Relaxed structures: BiSCl

Biaxial strain was applied to BiSCl in the (001) plane. Positive strain is tensile. The atoms and the rest of the lattice relaxed, so that the only stress is the imposed one.

BiSCl (Pnma), relaxed in LDA (CP2K):
{"group": "Pnma", "cell": {"a": 7.599, "b": 3.952, "c": 9.727}, "sites": [["Bi", "4c", 0.1471, 0.25, 0.1334], ["Cl", "4c", 0.0153, 0.25, 0.6879], ["S", "4c", 0.1824, 0.75, 0.9469]]}

BiSCl (Pnma), -1% biaxial strain in the (001) plane, relaxed in r2SCAN+D3(BJ) (VASP):
{"group": "Pnma", "cell": {"a": 7.731, "b": 3.948, "c": 10.09}, "sites": [["Bi", "4c", 0.1394, 0.25, 0.1326], ["Cl", "4c", 0.0208, 0.25, 0.6944], ["S", "4c", 0.1807, 0.75, 0.9523]]}

BiSCl (Pnma), -1% biaxial strain in the (001) plane, relaxed in PBE+D3(BJ) (VASP):
{"group": "Pnma", "cell": {"a": 7.702, "b": 3.947, "c": 9.935}, "sites": [["Bi", "4c", 0.1448, 0.25, 0.1333], ["Cl", "4c", 0.0185, 0.25, 0.6901], ["S", "4c", 0.1811, 0.75, 0.9487]]}

BiSCl (Pnma), -1% biaxial strain in the (001) plane, relaxed in LDA (CP2K):
{"group": "Pnma", "cell": {"a": 7.527, "b": 3.913, "c": 9.876}, "sites": [["Bi", "4c", 0.1481, 0.25, 0.1318], ["Cl", "4c", 0.0173, 0.25, 0.6904], ["S", "4c", 0.1852, 0.75, 0.9471]]}

BiSCl (Pnma), -0.5% biaxial strain in the (001) plane, relaxed in r2SCAN+D3(BJ) (VASP):
{"group": "Pnma", "cell": {"a": 7.77, "b": 3.968, "c": 10.005}, "sites": [["Bi", "4c", 0.139, 0.25, 0.1334], ["Cl", "4c", 0.0192, 0.25, 0.6929], ["S", "4c", 0.1793, 0.75, 0.952]]}

BiSCl (Pnma), -0.5% biaxial strain in the (001) plane, relaxed in PBE+D3(BJ) (VASP):
{"group": "Pnma", "cell": {"a": 7.741, "b": 3.967, "c": 9.852}, "sites": [["Bi", "4c", 0.1444, 0.25, 0.1341], ["Cl", "4c", 0.017, 0.25, 0.6887], ["S", "4c", 0.1797, 0.75, 0.9484]]}

BiSCl (Pnma), -0.5% biaxial strain in the (001) plane, relaxed in LDA (CP2K):
{"group": "Pnma", "cell": {"a": 7.565, "b": 3.933, "c": 9.797}, "sites": [["Bi", "4c", 0.1477, 0.25, 0.1326], ["Cl", "4c", 0.0163, 0.25, 0.689], ["S", "4c", 0.1837, 0.75, 0.9469]]}

BiSCl (Pnma), +0.5% biaxial strain in the (001) plane, relaxed in r2SCAN+D3(BJ) (VASP):
{"group": "Pnma", "cell": {"a": 7.848, "b": 4.008, "c": 9.845}, "sites": [["Bi", "4c", 0.138, 0.25, 0.1349], ["Cl", "4c", 0.0162, 0.25, 0.6902], ["S", "4c", 0.1767, 0.75, 0.9513]]}

BiSCl (Pnma), +0.5% biaxial strain in the (001) plane, relaxed in PBE+D3(BJ) (VASP):
{"group": "Pnma", "cell": {"a": 7.819, "b": 4.007, "c": 9.709}, "sites": [["Bi", "4c", 0.1429, 0.25, 0.1357], ["Cl", "4c", 0.0146, 0.25, 0.6864], ["S", "4c", 0.1772, 0.75, 0.9481]]}

BiSCl (Pnma), +0.5% biaxial strain in the (001) plane, relaxed in LDA (CP2K):
{"group": "Pnma", "cell": {"a": 7.641, "b": 3.972, "c": 9.651}, "sites": [["Bi", "4c", 0.1465, 0.25, 0.1343], ["Cl", "4c", 0.0142, 0.25, 0.6865], ["S", "4c", 0.181, 0.75, 0.9467]]}

BiSCl (Pnma), +1% biaxial strain in the (001) plane, relaxed in r2SCAN+D3(BJ) (VASP):
{"group": "Pnma", "cell": {"a": 7.887, "b": 4.028, "c": 9.77}, "sites": [["Bi", "4c", 0.1374, 0.25, 0.1357], ["Cl", "4c", 0.0148, 0.25, 0.6889], ["S", "4c", 0.1755, 0.75, 0.9511]]}

BiSCl (Pnma), +1% biaxial strain in the (001) plane, relaxed in PBE+D3(BJ) (VASP):
{"group": "Pnma", "cell": {"a": 7.858, "b": 4.027, "c": 9.637}, "sites": [["Bi", "4c", 0.1422, 0.25, 0.1365], ["Cl", "4c", 0.0132, 0.25, 0.6851], ["S", "4c", 0.1761, 0.75, 0.948]]}

BiSCl (Pnma), +1% biaxial strain in the (001) plane, relaxed in LDA (CP2K):
{"group": "Pnma", "cell": {"a": 7.679, "b": 3.992, "c": 9.584}, "sites": [["Bi", "4c", 0.1457, 0.25, 0.1351], ["Cl", "4c", 0.0132, 0.25, 0.6854], ["S", "4c", 0.1798, 0.75, 0.9467]]}

BiSCl (Pnma), +1% biaxial strain in the (001) plane, other dimensions held, relaxed in r2SCAN+D3(BJ) (VASP):
{"group": "Pnma", "cell": {"a": 7.887, "b": 4.028, "c": 9.921}, "sites": [["Bi", "4c", 0.135, 0.25, 0.1348], ["Cl", "4c", 0.0173, 0.25, 0.6926], ["S", "4c", 0.1767, 0.75, 0.9531]]}

BiSCl (Pnma), +1% biaxial strain in the (001) plane, other dimensions held, relaxed in PBE+D3(BJ) (VASP):
{"group": "Pnma", "cell": {"a": 7.858, "b": 4.027, "c": 9.779}, "sites": [["Bi", "4c", 0.14, 0.25, 0.1355], ["Cl", "4c", 0.0154, 0.25, 0.6885], ["S", "4c", 0.1773, 0.75, 0.9497]]}

BiSCl (Pnma), +1% biaxial strain in the (001) plane, other dimensions held, relaxed in LDA (CP2K):
{"group": "Pnma", "cell": {"a": 7.679, "b": 3.992, "c": 9.722}, "sites": [["Bi", "4c", 0.1434, 0.25, 0.1344], ["Cl", "4c", 0.0159, 0.25, 0.6889], ["S", "4c", 0.1811, 0.75, 0.9485]]}
